Orthorhombic La3YBiSb3 from first principles

La3YBiSb3 was modelled from La3YSb4 (Cmmm) by replacing 25% of the Sb by Bi in an ordered pattern.

VASP relaxed the cell in r2SCAN, with PBE PAW potentials (Y_sv, Sb, La, Bi_d), a 450 eV cutoff, Gaussian smearing of 0.1 eV. A copy was also relaxed with PBEsol (VASP) and the machine-learned potential PET-OMat-S.

Computing times, on virtual CPUs of a shared Intel Xeon server
Method | k-points | One run
r2SCAN (VASP) | 5×5×9 | 2.7 min on 6 CPUs
PBEsol (VASP) | 5×5×9 | 2.2 min on 4 CPUs
MVS (VASP) | 5×5×9 | 13 min on 1 CPU
HSE06 (VASP) | 4×4×8 | 19 min on 16 CPUs
PET-OMat-S | n/a | under 1 s on 1 CPU
One run is the wall time to compute the 8-atom cell from scratch, at fixed geometry with those k-points, plus any analysis of its bands, orbitals and charges, which differs between methods. HSE06 (VASP) takes its exact exchange from every second k-point along each axis.

The density of states is a broadened average over interpolated bands, and can be 20% or more from the value at the Fermi level itself. The k-mesh alone can make changes of about 3% in the density of states, so its trend here is hardly resolved.

The crystal is orthorhombic (Amm2). Its primitive cell in extended XYZ format, in Å:
8
Lattice="4.5949 -6.5009 0 4.5949 6.5009 0 0 0 4.5978" pbc="T T T"
Y 4.624 0 0
Bi 2.376 0 2.299
Sb 6.815 0 2.299
Sb 4.595 -3.194 0
Sb 4.595 3.194 0
La 9.165 0 0
La 6.89 -3.232 2.299
La 6.89 3.232 2.299

Method | Formation energy (eV/atom) | Volume per atom (Å³) | Bulk modulus (GPa) | Density of states within 0.4 eV of E_F (states/eV per atom)
r2SCAN | −1.439 | 34.34 | n/a | 0.12
PBEsol | −1.180 | 32.73 | n/a | 0.20
PET-OMat-S | −1.172 | 34.26 | 50 | n/a

It has no band gap in r2SCAN. It has none in HSE06 either. r2SCAN in the program GPAW has no result, as it didn't converge within the allowed steps.

At 0 K, PET-OMat-S finds no imaginary vibration in a supercell of 64 atoms.